Relaxed structures: Si7Ge

The amount of Al in Si7Ge was varied, by putting it in place of one Si atom (site 5 of 7) in cells of 32, 16 and 8 atoms. In each cell the atoms and the lattice relaxed.

Al substituting for Si (site 5 of 7) in Si7Ge (Cm), 3.57% Al, relaxed in r2SCAN (VASP):
32
Lattice="7.691 0.0211 -0.0027 3.8273 -6.6712 -0.0027 -1.9274 -3.3487 -12.8029" pbc="T T T"
Si 5.764 -5.559 -12.477
Si 3.836 -8.907 -12.395
Si 7.672 -8.895 -12.43
Si 1.916 -5.564 -12.427
Al 5.774 -5.565 -10.057
Si 3.84 -8.909 -10.006
Ge 7.666 -8.893 -10.017
Ge 1.911 -5.559 -10.015
Si 1.925 -7.804 -9.174
Si 5.714 -7.808 -9.15
Si -0.004 -4.411 -9.148
Si 3.821 -4.437 -9.134
Si 5.74 -7.798 -6.803
Si 9.592 -7.769 -6.804
Si 3.814 -4.433 -6.794
Si 7.692 -4.418 -6.803
Si 1.909 -5.567 -5.981
Si 5.756 -5.554 -6.043
Si -0.007 -2.227 -5.99
Si 3.844 -2.216 -5.981
Ge 5.755 -5.553 -3.639
Si 9.603 -5.545 -3.612
Si 3.844 -2.219 -3.61
Ge 7.687 -2.207 -3.591
Si 7.695 -4.459 -2.79
Si 3.815 -4.433 -2.787
Si 1.95 -1.109 -2.788
Si 5.733 -1.079 -2.792
Si 3.837 -4.446 -0.407
Si 7.676 -4.437 -0.43
Si 1.922 -1.104 -0.427
Si 5.764 -1.097 -0.432

Al substituting for Si (site 5 of 7) in Si7Ge (Cm), 3.57% Al, relaxed in PBEsol (GPAW):
32
Lattice="7.6953 0.019 -0.0023 3.8312 -6.6738 -0.0023 -1.9282 -3.3486 -12.803" pbc="T T T"
Si 5.766 -5.56 -12.482
Si 3.838 -8.908 -12.393
Si 7.678 -8.898 -12.432
Si 1.917 -5.566 -12.429
Al 5.777 -5.566 -10.063
Si 3.844 -8.912 -10.006
Ge 7.671 -8.898 -10.016
Ge 1.914 -5.56 -10.014
Si 1.931 -7.808 -9.171
Si 5.719 -7.809 -9.148
Si -0.005 -4.413 -9.146
Si 3.831 -4.443 -9.133
Si 5.746 -7.803 -6.801
Si 9.6 -7.773 -6.802
Si 3.816 -4.434 -6.792
Si 7.699 -4.421 -6.801
Si 5.76 -5.557 -6.05
Si 1.911 -5.569 -5.98
Si -0.008 -2.226 -5.989
Si 3.847 -2.217 -5.98
Ge 5.758 -5.555 -3.643
Si 9.61 -5.548 -3.612
Si 3.846 -2.221 -3.609
Ge 7.691 -2.209 -3.586
Si 7.702 -4.465 -2.787
Si 3.817 -4.434 -2.785
Si 1.955 -1.11 -2.785
Si 5.732 -1.079 -2.79
Si 3.84 -4.448 -0.407
Si 7.68 -4.442 -0.428
Si 1.924 -1.103 -0.426
Si 5.765 -1.098 -0.432

Al substituting for Si (site 5 of 7) in Si7Ge (Cm), 7.14% Al, relaxed in r2SCAN (VASP):
16
Lattice="1.9167 -3.345 -6.4544 -1.9142 3.338 -6.45 7.6823 0.0119 -0.0015" pbc="T T T"
Si 1.932 1.095 -10.09
Ge 5.755 1.108 -10.098
Si 1.933 -1.07 -9.188
Si 5.749 -1.113 -9.207
Si 5.745 -1.099 -6.865
Si 0.006 2.232 -6.894
Si 3.842 2.218 -6.882
Si 1.935 -1.103 -6.832
Si 7.676 -2.229 -6.074
Si 1.918 1.127 -6.055
Si 5.775 1.128 -6.106
Si 3.846 -2.242 -6.027
Al 5.785 1.117 -3.688
Ge 1.913 1.126 -3.645
Si 1.946 -1.121 -2.814
Si 5.72 -1.134 -2.781

Al substituting for Si (site 5 of 7) in Si7Ge (Cm), 7.14% Al, relaxed in PBEsol (GPAW):
16
Lattice="1.914 -3.3441 -6.4591 -1.9108 3.3371 -6.4545 7.6797 0.0175 -0.0019" pbc="T T T"
Si 1.935 1.093 -10.099
Ge 5.751 1.109 -10.103
Si 1.926 -1.066 -9.184
Si 5.753 -1.117 -9.21
Si 5.741 -1.096 -6.867
Si 0.01 2.234 -6.907
Si 3.841 2.222 -6.888
Si 1.934 -1.101 -6.828
Si 7.672 -2.225 -6.079
Si 1.918 1.131 -6.06
Si 5.777 1.135 -6.118
Si 3.845 -2.243 -6.03
Al 5.792 1.123 -3.699
Ge 1.91 1.132 -3.647
Si 1.947 -1.121 -2.821
Si 5.71 -1.124 -2.783

Al substituting for Si (site 5 of 7) in Si7Ge (Cm), 14.3% Al, relaxed in r2SCAN (VASP):
8
Lattice="-1.9184 -3.3228 0 5.811 -3.355 0.0033 -3.8622 0.0147 6.5425" pbc="T T T"
Si 1.939 -5.55 0.398
Si 0.034 -2.235 0.363
Ge 1.931 -5.545 2.84
Al 0.008 -2.22 2.791
Si -1.944 -1.093 3.721
Si 0.042 -4.455 3.829
Si -1.934 -1.099 6.077
Si 0.045 -4.456 6.164

Al substituting for Si (site 5 of 7) in Si7Ge (Cm), 14.3% Al, relaxed in PBEsol (GPAW):
8
Lattice="-1.9187 -3.3233 0 5.8 -3.3486 0.0011 -3.8587 0.0123 6.5517" pbc="T T T"
Si 1.929 -5.545 0.399
Si 0.039 -2.238 0.359
Ge 1.914 -5.536 2.842
Al 0.014 -2.224 2.788
Si -1.938 -1.097 3.721
Si 0.025 -4.446 3.846
Si -1.932 -1.1 6.075
Si 0.039 -4.454 6.182
